Relaxed structures: Ni4CuAl3

In Ni4CuAl3, every Ni atom was replaced by Ti, Ir or Pt. Each began in the structure of Ni4CuAl3, and the atoms and the lattice relaxed within its symmetry.

Ni4CuAl3 (P4/mmm), relaxed in r2SCAN (our DFT code):
{"group": "P4/mmm", "cell": {"a": 2.845, "c": 11.372}, "sites": [["Al", "1d", 0.5, 0.5, 0.5], ["Al", "2h", 0.5, 0.5, 0.244], ["Cu", "1c", 0.5, 0.5, 0], ["Ni", "2g", 0, 0, 0.1236], ["Ni", "2g", 0, 0, 0.3724]]}

Ni4CuAl3 (P4/mmm), relaxed in PBEsol (our DFT code):
{"group": "P4/mmm", "cell": {"a": 2.848, "c": 11.317}, "sites": [["Al", "1d", 0.5, 0.5, 0.5], ["Al", "2h", 0.5, 0.5, 0.2433], ["Cu", "1c", 0.5, 0.5, 0], ["Ni", "2g", 0, 0, 0.1229], ["Ni", "2g", 0, 0, 0.3721]]}

Ni4CuAl3 (P4/mmm), relaxed in optB86b-vdW (VASP):
{"group": "P4/mmm", "cell": {"a": 2.863, "c": 11.402}, "sites": [["Al", "1d", 0.5, 0.5, 0.5], ["Al", "2h", 0.5, 0.5, 0.244], ["Cu", "1c", 0.5, 0.5, 0], ["Ni", "2g", 0, 0, 0.1241], ["Ni", "2g", 0, 0, 0.3726]]}

Ti4CuAl3 (P4/mmm), relaxed in optB86b-vdW (VASP):
{"group": "P4/mmm", "cell": {"a": 2.8, "c": 15.785}, "sites": [["Al", "1d", 0.5, 0.5, 0.5], ["Al", "2h", 0.5, 0.5, 0.2414], ["Cu", "1c", 0.5, 0.5, 0], ["Ti", "2g", 0, 0, 0.1154], ["Ti", "2g", 0, 0, 0.3695]]}

Ir4CuAl3 (P4/mmm), relaxed in PBEsol (our DFT code):
{"group": "P4/mmm", "cell": {"a": 2.983, "c": 11.861}, "sites": [["Al", "1d", 0.5, 0.5, 0.5], ["Al", "2h", 0.5, 0.5, 0.2437], ["Cu", "1c", 0.5, 0.5, 0], ["Ir", "2g", 0, 0, 0.1261], ["Ir", "2g", 0, 0, 0.3755]]}

Ir4CuAl3 (P4/mmm), relaxed in optB86b-vdW (VASP):
{"group": "P4/mmm", "cell": {"a": 3.001, "c": 11.949}, "sites": [["Al", "1d", 0.5, 0.5, 0.5], ["Al", "2h", 0.5, 0.5, 0.244], ["Cu", "1c", 0.5, 0.5, 0], ["Ir", "2g", 0, 0, 0.1273], ["Ir", "2g", 0, 0, 0.3758]]}

Pt4CuAl3 (P4/mmm), relaxed in PBEsol (our DFT code):
{"group": "P4/mmm", "cell": {"a": 3.162, "c": 11.211}, "sites": [["Al", "1d", 0.5, 0.5, 0.5], ["Al", "2h", 0.5, 0.5, 0.2386], ["Cu", "1c", 0.5, 0.5, 0], ["Pt", "2g", 0, 0, 0.125], ["Pt", "2g", 0, 0, 0.375]]}

Pt4CuAl3 (P4/mmm), relaxed in optB86b-vdW (VASP):
{"group": "P4/mmm", "cell": {"a": 3.181, "c": 11.288}, "sites": [["Al", "1d", 0.5, 0.5, 0.5], ["Al", "2h", 0.5, 0.5, 0.2388], ["Cu", "1c", 0.5, 0.5, 0], ["Pt", "2g", 0, 0, 0.1259], ["Pt", "2g", 0, 0, 0.3753]]}

Pt4CuAl3 (P4/mmm), held on the lattice of Ni4CuAl3, relaxed in r2SCAN (our DFT code):
{"group": "P4/mmm", "cell": {"a": 2.845, "c": 11.371}, "sites": [["Al", "1d", 0.5, 0.5, 0.5], ["Al", "2h", 0.5, 0.5, 0.2441], ["Cu", "1c", 0.5, 0.5, 0], ["Pt", "2g", 0, 0, 0.1247], ["Pt", "2g", 0, 0, 0.373]]}

Pt4CuAl3 (P4/mmm), held on the lattice of Ni4CuAl3, relaxed in PBEsol (our DFT code):
{"group": "P4/mmm", "cell": {"a": 2.848, "c": 11.317}, "sites": [["Al", "1d", 0.5, 0.5, 0.5], ["Al", "2h", 0.5, 0.5, 0.2439], ["Cu", "1c", 0.5, 0.5, 0], ["Pt", "2g", 0, 0, 0.1243], ["Pt", "2g", 0, 0, 0.3729]]}

Pt4CuAl3 (P4/mmm), held on the lattice of Ni4CuAl3, relaxed in optB86b-vdW (VASP):
{"group": "P4/mmm", "cell": {"a": 2.863, "c": 11.402}, "sites": [["Al", "1d", 0.5, 0.5, 0.5], ["Al", "2h", 0.5, 0.5, 0.2441], ["Cu", "1c", 0.5, 0.5, 0], ["Pt", "2g", 0, 0, 0.1248], ["Pt", "2g", 0, 0, 0.3731]]}
